Hf4Se4Te3S (P3m1)

Hf4Se4Te3S was derived from HfSeTe (P3m1; itself made from HfSe2 by substitution) by replacing 25% of the Te by S in an ordered pattern.

Method
The geometry is from PBE+D3(BJ) (VASP, 450 eV cutoff) under symmetry constraints. Single-point runs followed with r2SCAN (VASP).

Computing times, on virtual CPUs of a shared server
Method | k-points | One run
PBE+D3(BJ) (VASP) | 5×5×5 | 84 s on 2 CPUs
r2SCAN (VASP) | 5×5×5 | 4.8 min on 2 CPUs
One run is the wall time to compute the 12-atom cell from scratch, at fixed geometry with those k-points, plus any analysis of its bands, orbitals and charges, which differs between methods.

The density of states is a broadened average over interpolated bands, and can be 20% or more from the value at the Fermi level itself. The formation energy's elemental references include the S8 molecule.

Properties
Property | Method and value
Formation energy (eV/atom) | PBE+D3(BJ) gives −1.175
Volume per atom (Å³) | PBE+D3(BJ) gives 25.88
Density of states within 0.4 eV of E_F (states/eV per atom) | PBE+D3(BJ) gives 0.19, r2SCAN gives 0.13

It has no band gap in PBE+D3(BJ), and the states at the Fermi level are mainly Hf d and Te p.

Structure
data_Hf4Se4Te3S
_symmetry_space_group_name_H-M 'P3m1'
_symmetry_Int_Tables_number 156
_cell_length_a 7.51
_cell_length_b 7.51
_cell_length_c 6.357
_cell_angle_alpha 90
_cell_angle_beta 90
_cell_angle_gamma 120
loop_
_atom_site_label
_atom_site_fract_x
_atom_site_fract_y
_atom_site_fract_z
Se1 0.335 0.1675 0.7436
Se2 0.3333 0.6667 0.7533
S1 0 0 0.2101
Te1 0.0007 0.5003 0.2832
Hf1 0.1628 0.3256 0.9903
Hf2 0.6667 0.3333 0.985